Relaxed structures: MnCoP

The amount of B in MnCoP was varied, by putting it in place of one P atom in cells of 24 and 12 atoms. In each cell the atoms and the lattice relaxed.

MnCoP (Pnma), spin-polarized, relaxed in r2SCAN:
{"group": "Pnma", "cell": {"a": 5.928, "b": 3.45, "c": 6.629}, "sites": [["Co", "4c", 0.1412, 0.75, 0.934], ["Mn", "4c", 0.0263, 0.75, 0.3317], ["P", "4c", 0.2311, 0.25, 0.1252]]}

B substituting for P in MnCoP (Pnma), 12.5% B, spin-polarized, relaxed in PBEsol:
24
Lattice="3.4019 0.0041 -5.6747 3.4019 -0.0041 5.6747 -3.4019 -6.5568 0.0048" pbc="T T T"
P 0.85 -5.716 -4.33
P 2.547 -2.461 -4.173
Co 0.85 -3.702 -3.627
Mn 4.252 -1.119 -2.991
Mn -0.787 -5.409 -2.633
Co 2.499 -2.893 -2.002
B 0.85 -4.096 -1.52
P 2.556 -0.832 -1.339
Co -2.551 -6.129 -0.809
Co 0.85 -6.095 -0.821
Mn 0.85 -2.214 -0.198
Mn 4.252 -2.168 -0.169
Mn -0.776 -4.382 0.107
Mn 2.477 -4.382 0.107
Co 2.551 -0.417 0.82
Co 5.954 -0.417 0.82
P 0.85 -5.732 1.361
P 2.556 -2.465 1.501
Co 0.85 -3.699 2.036
Mn 4.252 -1.112 2.68
Mn -0.914 -5.413 3.041
Co 2.604 -2.897 3.673
P 0.85 -4.095 4.185
P 2.547 -0.836 4.336

B substituting for P in MnCoP (Pnma), 25% B, spin-polarized, relaxed in PBEsol:
12
Lattice="-3.3858 0 0 0 0.0036 -5.6091 0 -6.5241 0.0043" pbc="T T T"
Mn -0.846 -4.36 -5.545
Co -0.846 -0.409 -4.792
P -2.539 -5.687 -4.261
P -0.846 -2.457 -4.117
Co -2.539 -3.677 -3.57
Mn -2.539 -1.114 -2.95
Mn -0.846 -5.348 -2.585
Co -0.846 -2.927 -1.94
B -2.539 -4.083 -1.515
P -0.846 -0.825 -1.329
Co -2.539 -6.048 -0.814
Mn -2.539 -2.188 -0.212

B substituting for P in MnCoP (Pnma), 25% B, spin-polarized, relaxed in r2SCAN (doubtful):
12
Lattice="-3.4238 0 0 0 0.0015 -5.7993 0 -6.579 0.002" pbc="T T T"
Mn -0.856 -4.417 -5.767
Co -0.856 -0.434 -4.949
P -2.568 -5.74 -4.445
P -0.856 -2.485 -4.213
Co -2.568 -3.716 -3.696
Mn -2.568 -1.111 -3.025
Mn -0.856 -5.377 -2.667
Co -0.856 -2.94 -1.987
B -2.568 -4.131 -1.641
P -0.856 -0.821 -1.329
Co -2.568 -6.089 -0.851
Mn -2.568 -2.204 -0.212
